Relaxed structures: SnGe3

In strained SnGe3, one Ge atom in 21 (next to 4 Ge) was replaced by Si or Sb. All runs used one cell of 28 atoms, in which the atoms and the lattice normal to the strained plane relaxed.

SnGe3 (R3m), under +0.5% of biaxial strain in the (0001) plane ({111} on the underlying cubic axes), relaxed in PBEsol (GPAW):
{"group": "R3m", "cell": {"a": 4.191, "c": 20.445}, "sites": [["Ge", "3a", 0, 0, 0.1296], ["Ge", "3a", 0, 0, 0.4999], ["Ge", "3a", 0, 0, 0.6203], ["Sn", "3a", 0, 0, 0.0001]]}

Si substituting for Ge (next to 4 Ge) in SnGe3 (R3m), under +0.5% of biaxial strain in the (0001) plane ({111} on the underlying cubic axes), 1 in 21, relaxed in PBEsol (GPAW):
{"group": "R3", "cell": {"a": 11.089, "c": 20.396}, "sites": [["Ge", "3a", 0, 0, 0.0962], ["Ge", "3a", 0, 0, 0.5846], ["Ge", "9b", 0.0465, 0.8129, 0.2507], ["Ge", "9b", 0.0474, 0.8091, 0.7601], ["Ge", "9b", 0.0487, 0.8094, 0.8808], ["Ge", "9b", 0.1425, 0.4285, 0.0941], ["Ge", "9b", 0.1425, 0.4275, 0.2147], ["Ge", "9b", 0.1437, 0.4288, 0.5847], ["Si", "3a", 0, 0, 0.2143], ["Sn", "3a", 0, 0, 0.7142], ["Sn", "9b", 0.0471, 0.8099, 0.3806], ["Sn", "9b", 0.1435, 0.4295, 0.7145]]}

Sb substituting for Ge (next to 4 Ge) in SnGe3 (R3m), under +0.5% of biaxial strain in the (0001) plane ({111} on the underlying cubic axes), 1 in 21, relaxed in PBEsol (GPAW):
{"group": "R3", "cell": {"a": 11.089, "c": 20.673}, "sites": [["Ge", "3a", 0, 0, 0.0864], ["Ge", "3a", 0, 0, 0.5851], ["Ge", "9b", 0.0454, 0.8117, 0.8809], ["Ge", "9b", 0.0469, 0.8103, 0.7616], ["Ge", "9b", 0.0517, 0.7968, 0.2537], ["Ge", "9b", 0.1417, 0.4286, 0.5851], ["Ge", "9b", 0.1426, 0.4327, 0.2132], ["Ge", "9b", 0.1434, 0.4285, 0.0938], ["Sb", "3a", 0, 0, 0.2144], ["Sn", "3a", 0, 0, 0.7137], ["Sn", "9b", 0.0485, 0.8091, 0.3818], ["Sn", "9b", 0.1401, 0.424, 0.7133]]}
